Relaxed structures: Np2Rh2In

In Np2Rh2In, every In atom was replaced by Al, Zn or Sn. Each began in the structure of Np2Rh2In, and the atoms and the lattice relaxed within its symmetry.

Np2Rh2In (P4/mbm), spin-polarized, relaxed in optPBE-vdW (VASP):
{"group": "P4/mbm", "cell": {"a": 7.662, "c": 3.612}, "sites": [["In", "2a", 0, 0, 0], ["Np", "4h", 0.1635, 0.6635, 0.5], ["Rh", "4g", 0.139, 0.361, 0]]}

Np2Rh2In (P4/mbm), spin-polarized, relaxed in rVV10 (our DFT code):
{"group": "P4/mbm", "cell": {"a": 7.705, "c": 3.662}, "sites": [["In", "2a", 0, 0, 0], ["Np", "4h", 0.1668, 0.6667, 0.5], ["Rh", "4g", 0.1366, 0.3634, 0]]}

Np2Rh2In (P4/mbm), spin-polarized, relaxed in r2SCAN (VASP):
{"group": "P4/mbm", "cell": {"a": 7.629, "c": 3.629}, "sites": [["In", "2a", 0, 0, 0], ["Np", "4h", 0.1694, 0.6694, 0.5], ["Rh", "4g", 0.1349, 0.3651, 0]]}

Np2Rh2Al (P4/mbm), spin-polarized, relaxed in optPBE-vdW (VASP):
{"group": "P4/mbm", "cell": {"a": 7.207, "c": 3.846}, "sites": [["Al", "2a", 0, 0, 0], ["Np", "4h", 0.1585, 0.6585, 0.5], ["Rh", "4g", 0.1505, 0.3495, 0]]}

Np2Rh2Al (P4/mbm), spin-polarized, relaxed in r2SCAN (VASP):
{"group": "P4/mbm", "cell": {"a": 7.3, "c": 3.766}, "sites": [["Al", "2a", 0, 0, 0], ["Np", "4h", 0.1679, 0.6679, 0.5], ["Rh", "4g", 0.1411, 0.3589, 0]]}

Np2Rh2Zn (P4/mbm), spin-polarized, relaxed in optPBE-vdW (VASP):
{"group": "P4/mbm", "cell": {"a": 7.301, "c": 3.757}, "sites": [["Np", "4h", 0.1578, 0.6578, 0.5], ["Rh", "4g", 0.1495, 0.3505, 0], ["Zn", "2a", 0, 0, 0]]}

Np2Rh2Zn (P4/mbm), spin-polarized, relaxed in r2SCAN (VASP):
{"group": "P4/mbm", "cell": {"a": 7.375, "c": 3.688}, "sites": [["Np", "4h", 0.1671, 0.6672, 0.5], ["Rh", "4g", 0.1407, 0.3593, 0], ["Zn", "2a", 0, 0, 0]]}

Np2Rh2Sn (P4/mbm), spin-polarized, relaxed in optPBE-vdW (VASP):
{"group": "P4/mbm", "cell": {"a": 7.61, "c": 3.655}, "sites": [["Np", "4h", 0.1686, 0.6686, 0.5], ["Rh", "4g", 0.1354, 0.3646, 0], ["Sn", "2a", 0, 0, 0]]}

Np2Rh2Sn (P4/mbm), spin-polarized, relaxed in rVV10 (our DFT code):
{"group": "P4/mbm", "cell": {"a": 7.662, "c": 3.698}, "sites": [["Np", "4h", 0.1706, 0.6706, 0.5], ["Rh", "4g", 0.1338, 0.3662, 0], ["Sn", "2a", 0, 0, 0]]}

Np2Rh2Sn (P4/mbm), spin-polarized, relaxed in r2SCAN (VASP):
{"group": "P4/mbm", "cell": {"a": 7.573, "c": 3.677}, "sites": [["Np", "4h", 0.1726, 0.6726, 0.5], ["Rh", "4g", 0.133, 0.367, 0], ["Sn", "2a", 0, 0, 0]]}
